Crystal record: HfNb4C2N3 (R3m)

The starting structure is that of NbN (Fm-3m), with 2/5 of the N replaced by C and 1/5 of the Nb replaced by Hf in one ordered arrangement.

How was it computed?
The geometry is from PBEsol (VASP, 520 eV cutoff) under symmetry constraints. Values from the machine-learned potential PET-MAD-S 1.6 follow a separate relaxation.

Computing times, on virtual CPUs of a shared server
Method | k-points | One run
PBEsol (VASP) | 12×12×12 | 2.9 min on 6 CPUs
SCAN (VASP) | 12×12×12 | 4 min on 16 CPUs
PET-MAD-S 1.6 | n/a | under 1 s on 1 CPU
One run is the wall time to compute the 10-atom cell from scratch, at fixed geometry with those k-points, plus any analysis of its bands, orbitals and charges, which differs between methods.

A machine-learned potential finds that this structure, once disturbed, distorts and gains at least 9 meV per atom. The density of states is a broadened average over interpolated bands, and can be 20% or more from the value at the Fermi level itself. The formation energy's elemental references include diamond-cubic C.

What does the calculation predict?
Property | Method and value
Formation energy (eV/atom) | PBEsol gives −1.126, PET-MAD-S 1.6 gives −1.129
Volume per atom (Å³) | PBEsol gives 10.91, PET-MAD-S 1.6 gives 11.28
Bulk modulus (GPa) | PET-MAD-S 1.6 gives 268
Density of states at E_F (states/eV per atom) | PBEsol gives 0.39

It has no band gap in PBEsol, and the states at the Fermi level are mainly Nb d.

What is known of its stability?
At 0 K, PET-MAD-S 1.6 finds it unstable, with imaginary vibration in a supercell of 40 atoms (down to 172i cm⁻¹).

Where are the atoms?
data_HfNb4C2N3
_symmetry_space_group_name_H-M 'R3m'
_symmetry_Int_Tables_number 160
_cell_length_a 3.136
_cell_length_b 3.136
_cell_length_c 38.432
_cell_angle_alpha 90
_cell_angle_beta 90
_cell_angle_gamma 120
loop_
_atom_site_label
_atom_site_fract_x
_atom_site_fract_y
_atom_site_fract_z
C1 0 0 0.4015
C2 0 0 0.5989
N1 0 0 0.9993
N2 0 0 0.8015
N3 0 0 0.1993
Nb1 0 0 0.1009
Nb2 0 0 0.4995
Nb3 0 0 0.901
Nb4 0 0 0.2974
Hf1 0 0 0.7008